Computed properties of Cd3HgSb4As3P (R3m)

Cd3HgSb4As3P was derived from HgSbAs (R3m) by replacing 75% of the Hg by Cd in an ordered pattern, then replacing 25% of the As by P in an ordered pattern.

r2SCAN: meta-GGA DFT (our DFT code), gave the structure
PBEsol: plane-wave DFT (our DFT code), relaxed for itself
MACE-MPA-0: machine-learned potential, relaxed for itself

Computing times, on virtual CPUs of a shared AMD EPYC server
Method | k-points | One run
r2SCAN (our DFT code) | 5×5×5 | 1.9 min on 1 CPU
PBEsol (our DFT code) | 5×5×5 | 62 s on 1 CPU
rSCAN (VASP) | 5×5×5 | not given
HSE06 (our DFT code) | 5×5×5 | 86 s on 8 CPUs
HISS (our DFT code) | 5×5×5 | 90 s on 8 CPUs
MACE-MPA-0 | n/a | under 1 s on 1 CPU
One run is the wall time to compute the 12-atom cell from scratch, at fixed geometry with those k-points, plus any analysis of its bands, orbitals and charges, which differs between methods.

The formation energy's elemental references include orthorhombic P. The density of states is a broadened average over interpolated bands, and can be 20% or more from the value at the Fermi level itself. The k-mesh alone can make changes of about 3% in the density of states, so its trend here is hardly resolved.

data_Cd3HgSb4As3P
_symmetry_space_group_name_H-M 'R3m'
_symmetry_Int_Tables_number 160
_cell_length_a 7.75
_cell_length_b 7.75
_cell_length_c 17.382
_cell_angle_alpha 90
_cell_angle_beta 90
_cell_angle_gamma 120
loop_
_atom_site_label
_atom_site_fract_x
_atom_site_fract_y
_atom_site_fract_z
P1 0 0 0.7853
As1 0.1689 0.3378 0.1127
Sb1 0.3347 0.1673 0.2055
Sb2 0 0 0.5406
Hg1 0 0 0.0031
Cd1 0.5059 0.0117 0.0077

Method | Formation energy (eV/atom) | Volume per atom (Å³) | Bulk modulus (GPa) | Density of states within 0.4 eV of E_F (states/eV per atom)
r2SCAN | 0.122 | 25.12 | n/a | 0.37
PBEsol | 0.108 | 23.99 | 41 | 0.38
MACE-MPA-0 | 0.103 | 27.27 | 20 | n/a

It has no band gap in r2SCAN, and the states at the Fermi level are mainly Sb p and As p. It has none in HSE06 or HISS either.

At 0 K, r2SCAN finds no imaginary vibration at the zone centre. In r2SCAN it is unstable against its elements.